Relaxed structures: InSe

In InSe, every In atom was replaced by Mn, Sb or Bi. Each began in the structure of InSe, and the atoms and the lattice relaxed within its symmetry.

InSe (P63/mmc), unstable to distortion according to a learned potential, relaxed in PBEsol (GPAW):
{"group": "P6_3/mmc", "cell": {"a": 3.962, "c": 7.208}, "sites": [["In", "2a", 0, 0, 0], ["Se", "2c", "1/3", "2/3", 0.25]]}

InSe (P63/mmc), unstable to distortion according to a learned potential, relaxed in PBE+rVV10L (VASP):
{"group": "P6_3/mmc", "cell": {"a": 4.031, "c": 7.291}, "sites": [["In", "2a", 0, 0, 0], ["Se", "2c", "1/3", "2/3", 0.25]]}

MnSe (P63/mmc), spin-polarized, not the ground state, relaxed in PBE+rVV10L (VASP):
{"group": "P6_3/mmc", "cell": {"a": 3.833, "c": 5.86}, "sites": [["Mn", "2a", 0, 0, 0], ["Se", "2c", "1/3", "2/3", 0.25]]}

SbSe (P63/mmc), unstable to distortion according to a learned potential, relaxed in PBEsol (GPAW):
{"group": "P6_3/mmc", "cell": {"a": 3.717, "c": 8.174}, "sites": [["Sb", "2a", 0, 0, 0], ["Se", "2c", "1/3", "2/3", 0.25]]}

SbSe (P63/mmc), unstable to distortion according to a learned potential, relaxed in PBE+rVV10L (VASP):
{"group": "P6_3/mmc", "cell": {"a": 3.783, "c": 8.221}, "sites": [["Sb", "2a", 0, 0, 0], ["Se", "2c", "1/3", "2/3", 0.25]]}

BiSe (P63/mmc), relaxed in PBEsol (GPAW):
{"group": "P6_3/mmc", "cell": {"a": 3.842, "c": 8.341}, "sites": [["Bi", "2a", 0, 0, 0], ["Se", "2c", "1/3", "2/3", 0.25]]}

BiSe (P63/mmc), relaxed in PBE+rVV10L (VASP):
{"group": "P6_3/mmc", "cell": {"a": 3.896, "c": 8.394}, "sites": [["Bi", "2a", 0, 0, 0], ["Se", "2c", "1/3", "2/3", 0.25]]}

BiSe (P63/mmc), held on the lattice of InSe, relaxed in PBEsol (GPAW):
{"group": "P6_3/mmc", "cell": {"a": 3.962, "c": 7.208}, "sites": [["Bi", "2a", 0, 0, 0], ["Se", "2c", "1/3", "2/3", 0.25]]}

BiSe (P63/mmc), held on the lattice of InSe, relaxed in PBE+rVV10L (VASP):
{"group": "P6_3/mmc", "cell": {"a": 4.031, "c": 7.291}, "sites": [["Bi", "2a", 0, 0, 0], ["Se", "2c", "1/3", "2/3", 0.25]]}
